Computed properties of PdAg2Zn2 (R-3m)

This crystal was modelled from PdAu2Zn2 (R-3m) by replacing Au by Ag.

VASP relaxed the cell in r2SCAN, with PBE PAW potentials (Zn, Pd, Ag), a 500 eV cutoff, Gaussian smearing of 0.1 eV. A copy was also relaxed with PBEsol (VASP), PBEsol+SOC (our DFT code) and the machine-learned potential PET-OMat-S.

Computing times, on virtual CPUs of a shared AMD EPYC server
Method | k-points | One run
r2SCAN (VASP) | 10×10×10 | not given
PBEsol (VASP) | 10×10×10 | not given
PBEsol+SOC (our DFT code) | 10×10×10 | 80 s on 1 CPU
r2SCAN+SOC (our DFT code) | 10×10×10 | 85 s on 2 CPUs
HSE06 (our DFT code) | 8×8×8 | 44 s on 4 CPUs
PET-OMat-S | n/a | under 1 s on 1 CPU
One run is the wall time to compute the 5-atom cell from scratch, at fixed geometry with those k-points, plus any analysis of its bands, orbitals and charges, which differs between methods.

Optical values are for the mean permittivity over polarisations, from direct transitions, broadened by 0.1 eV or more, and lack excitons, local fields and phonons. They have a k-mesh of their own (18×18×18), which can leave them a few per cent off. Free electrons have Gaussian fillings of 0.2 eV here, and an assumed damping of 0.1 eV. In tests on known metals, the reflectance of orange or red light was typically 5 points off, but up to 30 in coloured ones such as copper and gold. In tests on known crystals, the index and extinction at 193 nm were typically 0.1 off, and at times 0.6. The density of states is a broadened average over interpolated bands, and can be 20% or more from the value at the Fermi level itself.

Formation energy (eV/atom): r2SCAN gives −0.207, PBEsol gives −0.218, PBEsol+SOC gives −0.220, PET-OMat-S gives −0.220
Volume per atom (Å³): r2SCAN gives 15.32, PBEsol gives 14.93, PBEsol+SOC gives 14.90, PET-OMat-S gives 15.86
Reflectance at 589 nm (%): r2SCAN gives 77.8, PBEsol gives 75.2
Refractive index at 589 nm: r2SCAN gives 1.11, PBEsol gives 1.17
Extinction coefficient at 193 nm: r2SCAN gives 1.47, PBEsol gives 1.50
Bulk modulus (GPa): PET-OMat-S gives 101
Density of states at E_F (states/eV per atom): r2SCAN gives 0.23, PBEsol gives 0.23, PBEsol+SOC gives 0.23

It has no band gap in r2SCAN. It has none in HSE06 either.

At 0 K, PET-OMat-S finds no imaginary vibration in a supercell of 40 atoms.

The crystal is trigonal (R-3m). Its primitive cell in fractional coordinates:
a, b, c = 5.322, 5.322, 5.322 Å; α, β, γ = 48.13°, 48.13°, 48.13°
Zn 0.3981 0.3981 0.3981
Zn 0.6019 0.6019 0.6019
Pd 0 0 0
Ag 0.2085 0.2085 0.2085
Ag 0.7915 0.7915 0.7915